Relaxed structures: TaWS4

One point defect at a time was put into TaWS4: S vacancy (next to 3 W); W vacancy. The perfect cell has 24 atoms. Its lattice was held, and the atoms relaxed.

A neutral S vacancy (next to 3 W) in TaWS4 (P-6m2), 24-atom cell, relaxed in r2SCAN+D3(BJ) (VASP):
{"group": "P3m1", "cell": {"a": 6.495, "c": 12.3}, "sites": [["S", "1a", 0, 0, 0.123], ["S", "1b", "1/3", "2/3", 0.3724], ["S", "1b", "1/3", "2/3", 0.629], ["S", "3d", 0.0024, 0.5012, 0.8756], ["S", "3d", 0.3332, 0.1666, 0.3726], ["S", "3d", 0.3335, 0.1668, 0.6288], ["S", "3d", 0.503, 0.006, 0.1237], ["Ta", "1a", 0, 0, 0.5007], ["Ta", "3d", 0.0004, 0.5002, 0.5005], ["W", "1b", "1/3", "2/3", 0], ["W", "3d", 0.3275, 0.1638, 0.9992]]}

A neutral S vacancy (next to 3 W) in TaWS4 (P-6m2), 24-atom cell, relaxed in rev-vdW-DF2 (VASP):
{"group": "P3m1", "cell": {"a": 6.489, "c": 12.29}, "sites": [["S", "1a", 0, 0, 0.1252], ["S", "1b", "1/3", "2/3", 0.3706], ["S", "1b", "1/3", "2/3", 0.6303], ["S", "3d", 0.0024, 0.5012, 0.8742], ["S", "3d", 0.3331, 0.1666, 0.3708], ["S", "3d", 0.3336, 0.1668, 0.6302], ["S", "3d", 0.5031, 0.0062, 0.125], ["Ta", "1a", 0, 0, 0.5007], ["Ta", "3d", 0.0003, 0.5001, 0.5003], ["W", "1b", "1/3", "2/3", 0.0001], ["W", "3d", 0.3267, 0.1634, 0.9993]]}

A neutral W vacancy in TaWS4 (P-6m2), 24-atom cell, relaxed in r2SCAN+D3(BJ) (VASP):
{"group": "P-6m2", "cell": {"a": 6.495, "c": 12.3}, "sites": [["S", "2g", 0, 0, 0.1204], ["S", "2h", "1/3", "2/3", 0.3729], ["S", "6n", 0.3324, 0.1662, 0.3714], ["S", "6n", 0.5054, 0.0108, 0.1257], ["Ta", "1b", 0, 0, 0.5], ["Ta", "3k", 0.5018, 0.0035, 0.5], ["W", "3j", 0.3524, 0.1762, 0]]}
